Crystal record: Ti3Ru8Al (R3m)

Ti3Ru8Al was derived from Nb3Ru8Al (R3m; itself made from Ta3Co8Al by substitution) by replacing Nb by Ti.

Structure relaxed by PBEsol in a DFT program. Relaxed separately: the machine-learned potential SevenNet-0 and r2SCAN.

Computing times, on virtual CPUs of a shared Intel Xeon (Granite Rapids) server
Method | k-points | One run
PBEsol | 8×8×8 | 3.9 min on 1 CPU
r2SCAN | 8×8×8 | 2.5 min on 2 CPUs
SevenNet-0 | n/a | under 1 s on 1 CPU
One run is the wall time to compute the 12-atom cell from scratch, at fixed geometry with those k-points, plus any analysis of its bands, orbitals and charges, which differs between methods.

A machine-learned potential finds that this structure, once disturbed, distorts and gains at least 139 meV per atom. The density of states is a broadened average over interpolated bands, and can be 20% or more from the value at the Fermi level itself.

Trigonal, R3m (No. 160, hexagonal axes), with a = 5.013 Å, c = 24.538 Å
Al 3a (0, 0, 0.1255)
Ti 3a (0, 0, 0.6249), 3a (0, 0, 0.0020), 3a (0, 0, 0.4985)
Ru 9b (0.5004, 0.0008, 0.0622), 9b (0.3334, 0.1667, 0.2294), 3a (0, 0, 0.8121), 3a (0, 0, 0.3122)

At 0 K, SevenNet-0 finds it unstable, with imaginary vibration at the zone centre (down to 73i cm⁻¹).

Formation energy (eV/atom): PBEsol gives −0.081, SevenNet-0 gives −0.135, r2SCAN gives −0.124
Volume per atom (Å³): PBEsol gives 14.83, SevenNet-0 gives 15.35, r2SCAN gives 15.03
Density of states within 0.4 eV of E_F (states/eV per atom): PBEsol gives 1.11, r2SCAN gives 1.06

It has no band gap in PBEsol, and the states at the Fermi level are mainly Ru d and Ti d.